Relaxed structures: TiSi

In TiSi, one Ti atom in 16 was replaced by Mg, Zr or Ta. All runs used one cell of 32 atoms, in which the atoms and the lattice relaxed.

Mg substituting for Ti in TiSi (Cmmm), 1 in 16, relaxed in r2SCAN (VASP):
{"group": "Fmmm", "cell": {"a": 8.21, "b": 14.774, "c": 15.276}, "sites": [["Mg", "4b", 0, 0, 0.5], ["Si", "16j", 0.25, 0.25, 0.125], ["Si", "16m", 0, 0.1245, 0.1252], ["Si", "16m", 0, 0.1282, 0.3733], ["Si", "16n", 0.2428, 0, 0.1256], ["Ti", "4a", 0, 0, 0], ["Ti", "8c", 0, 0.25, 0.25], ["Ti", "8h", 0, 0.2457, 0], ["Ti", "8i", 0, 0, 0.2492], ["Ti", "16k", 0.25, 0.1246, 0.25], ["Ti", "16o", 0.2453, 0.1253, 0.5]]}

Mg substituting for Ti in TiSi (Cmmm), 1 in 16, relaxed in PBEsol (VASP):
{"group": "Fmmm", "cell": {"a": 8.178, "b": 14.64, "c": 15.183}, "sites": [["Mg", "4a", 0, 0, 0], ["Si", "16j", 0.25, 0.25, 0.1251], ["Si", "16m", 0, 0.1247, 0.3748], ["Si", "16m", 0, 0.1281, 0.1269], ["Si", "16n", 0.2431, 0, 0.3742], ["Ti", "4b", 0, 0, 0.5], ["Ti", "8c", 0, 0.25, 0.25], ["Ti", "8h", 0, 0.2461, 0.5], ["Ti", "8i", 0, 0, 0.2506], ["Ti", "16k", 0.25, 0.1246, 0.25], ["Ti", "16o", 0.2459, 0.1255, 0]]}

Ta substituting for Ti in TiSi (Cmmm), 1 in 16, relaxed in r2SCAN (VASP):
{"group": "Fmmm", "cell": {"a": 8.448, "b": 14.471, "c": 15.194}, "sites": [["Si", "16j", 0.25, 0.25, 0.1251], ["Si", "16m", 0, 0.1245, 0.1255], ["Si", "16m", 0, 0.1264, 0.3746], ["Si", "16n", 0.2445, 0, 0.1253], ["Ta", "4b", 0, 0, 0.5], ["Ti", "4a", 0, 0, 0], ["Ti", "8c", 0, 0.25, 0.25], ["Ti", "8h", 0, 0.2497, 0.5], ["Ti", "8i", 0, 0, 0.2524], ["Ti", "16k", 0.25, 0.125, 0.25], ["Ti", "16o", 0.2484, 0.125, 0]]}
